GaAl2NP2 (I-4m2)

This crystal was derived from InAl2NAs2 (I-4m2; itself made from AlAs by substitution) by replacing As by P, then replacing In by Ga.

How was it computed?
Structure relaxed by PBE in the program VASP. Also run on that structure: the hybrid HSE06 (VASP) and r2SCAN (VASP). Relaxed separately: the machine-learned potential PET-OMAD-S.

Computing times, on virtual CPUs of a shared server
Method | k-points | One run
PBE (VASP) | 10×10×10 | 3.7 min on 1 CPU
r2SCAN (VASP) | 10×10×10 | 15 min on 1 CPU
HSE06 (VASP) | 5×5×5 | 13 min on 8 CPUs
PET-OMAD-S | n/a | 1 s on 1 CPU
One run is the wall time to compute the 6-atom cell from scratch, at fixed geometry with those k-points, plus any analysis of its bands, orbitals and charges, which differs between methods.

The formation energy's elemental references include orthorhombic P.

Where are the atoms?
The crystal is tetragonal (I-4m2). Its primitive cell in fractional coordinates:
a, b, c = 3.664, 3.664, 7.918 Å; α, β, γ = 103.38°, 76.62°, 90°
N 0.75 0.75 0.5
Al 0.3083 0.6917 0.3834
Al 0.6917 0.3083 0.6166
P 0.4044 0.0956 0.1912
P 0.0956 0.4044 0.8088
Ga 0 0 0

Al has 2 N at 2.03 and 2 P at 2.33 Å; Ga has 4 P at 2.32 Å.

What is known of its stability?
At 0 K, PET-OMAD-S finds no imaginary vibration in a supercell of 24 atoms.

What does the calculation predict?
Property | Method and value
Band gap (eV) | PBE gives 0.37, HSE06 gives 1.14, r2SCAN gives 0.74
Formation energy (eV/atom) | PBE gives −0.589, PET-OMAD-S gives −0.605
Volume per atom (Å³) | PBE gives 16.74, PET-OMAD-S gives 16.33
Bulk modulus (GPa) | PET-OMAD-S gives 108
Harmonic-mean electron mass (m_e) | PBE gives 0.113, r2SCAN gives 0.155
Harmonic-mean hole mass (m_e) | PBE gives 0.25, r2SCAN gives 0.31

In PBE the gap is direct; the valence edge is mainly P p; the conduction edge is mainly Ga s, Al p and P s.